Computed properties of Ga5Al3Sb7As (Pm)

Ga5Al3Sb7As was modelled from Ga5Al3Sb8 (Amm2; itself made from GaSb by substitution) by replacing 12.5% of the Sb by As in an ordered pattern.

Structure relaxed by HSE06 in our DFT code. Relaxed separately: r2SCAN (our DFT code) and the machine-learned potential PET-OMAD-S.

Computing times, on virtual CPUs of a shared AMD EPYC server
Method | k-points | One run
HSE06 (our DFT code) | 4×2×2 | 2.4 min on 2 CPUs
r2SCAN (our DFT code) | 6×3×3 | 1.8 min on 2 CPUs
TPSS (VASP) | 6×3×3 | not given
TM (VASP) | 6×3×3 | not given
M06-SX (VASP) | 4×2×2 | not given
PET-OMAD-S | n/a | under 1 s on 1 CPU
One run is the wall time to compute the 16-atom cell from scratch, at fixed geometry with those k-points, plus any analysis of its bands, orbitals and charges, which differs between methods. Semilocal runs correct the energies, forces and stresses of HSE06 (our DFT code) for a coarse k-mesh, and a single run's time leaves them out.

Spin-orbit coupling is left out of the properties listed below, though the crystal holds Sb. The HSE06 k-mesh is coarse, which can put its gap about 0.05 eV off.

Band gap (eV): HSE06 gives 1.06, r2SCAN gives 0.74
Formation energy (eV/atom): HSE06 gives −0.278, r2SCAN gives −0.259, PET-OMAD-S gives −0.134
Volume per atom (Å³): HSE06 gives 28.31, r2SCAN gives 28.28, PET-OMAD-S gives 27.97
Bulk modulus (GPa): PET-OMAD-S gives 51

In HSE06 the gap is direct. LDA in the program GPAW disagrees on the band gap, giving 0.20 eV. PBEsol in our DFT code disagrees on the band gap, giving 0.35 eV.

At 0 K, HSE06 finds no imaginary vibration at the zone centre. Its HSE06 energy of mixing from Ga5Al3Sb8 and Ga5Al3As8 in the Amm2 structure is +18 meV/atom.

The crystal is monoclinic (Pm). Its primitive cell in extended XYZ format, in Å:
16
Lattice="4.3108 0 0 0 8.6178 6.0965 0 -8.6169 6.0953" pbc="T T T"
Al 0 2.11 4.546
Al 0 -2.157 4.562
Al 2.155 -0.003 7.677
Ga 0 6.461 4.725
Ga 2.155 -0.11 1.415
Ga 2.155 4.417 7.525
Ga 0 -6.413 4.554
Ga 2.155 -4.302 7.665
As 2.155 6.458 6.088
Sb 0 -0.039 2.965
Sb 2.155 2.156 6.1
Sb 0 4.343 9.072
Sb 2.155 -2.154 6.109
Sb 0 -0.021 9.229
Sb 2.155 -6.457 6.096
Sb 0 4.336 3.111